Computed properties of TiNiZn5 (P4/mmm)

The starting structure is a calculated one from the Alexandria database (agm005749450).

We optimised the atoms and lattice with plane-wave r2SCAN in VASP, keeping the symmetry. For comparison we relaxed it with PBEsol (Quantum ESPRESSO) and the machine-learned potential MACE-MPA-0.

Computing times, on virtual CPUs of a shared AMD EPYC server
Method | k-points | One run
r2SCAN (VASP) | 9×9×6 | not given
r2SCAN (GPAW) | 9×9×6 | 3.4 min on 8 CPUs
PBEsol (Quantum ESPRESSO) | 9×9×6 | not given
MS1 (VASP) | 9×9×6 | not given
MACE-MPA-0 | n/a | under 1 s on 1 CPU
PBEsol+DMFT (w2dynamics) | 10×10×8 | not given
One run is the wall time to compute the 7-atom cell from scratch, at fixed geometry with those k-points, plus any analysis of its bands, orbitals and charges, which differs between methods. DMFT's k-points and times are for primitive cells, which can have fewer atoms, and one run covers its bands and all the iterations of its loop.

A machine-learned potential finds that this structure, once disturbed, distorts and gains at least 6 meV per atom. The properties listed below are for a state with no moment on Ni. The density of states is a broadened average over interpolated bands, and can be 20% or more from the value at the Fermi level itself.

data_TiNiZn5
_symmetry_space_group_name_H-M 'P4/mmm'
_symmetry_Int_Tables_number 123
_cell_length_a 4.085
_cell_length_b 4.085
_cell_length_c 6.106
_cell_angle_alpha 90
_cell_angle_beta 90
_cell_angle_gamma 90
loop_
_atom_site_label
_atom_site_fract_x
_atom_site_fract_y
_atom_site_fract_z
Ti1 0 0 0
Ni1 0 0 0.5
Zn1 0.5 0.5 0
Zn2 0 0.5 0.2879

Method | Formation energy (eV/atom) | Volume per atom (Å³) | Bulk modulus (GPa) | Density of states at E_F (states/eV per atom)
r2SCAN | −0.202 | 14.56 | n/a | 0.43
PBEsol | −0.188 | 14.22 | n/a | 0.46
MACE-MPA-0 | −0.186 | 15.22 | 98 | n/a

It has no band gap in r2SCAN, and the states at the Fermi level are mainly Ti d, Zn p and Ni d. Dynamical mean-field theory (PBEsol+DMFT in w2dynamics; U = 8.5 eV and J = 0.93 eV on Ni d; U = 3.7 eV and J = 0.57 eV on Ti d) describes the paramagnet at 600 K. Such results depend on U and J. The paramagnet is a Fermi liquid. It has a mass enhancement of 1.2 and no large unscreened d moment.

At 0 K, MACE-MPA-0 finds no imaginary vibration in a supercell of 56 atoms.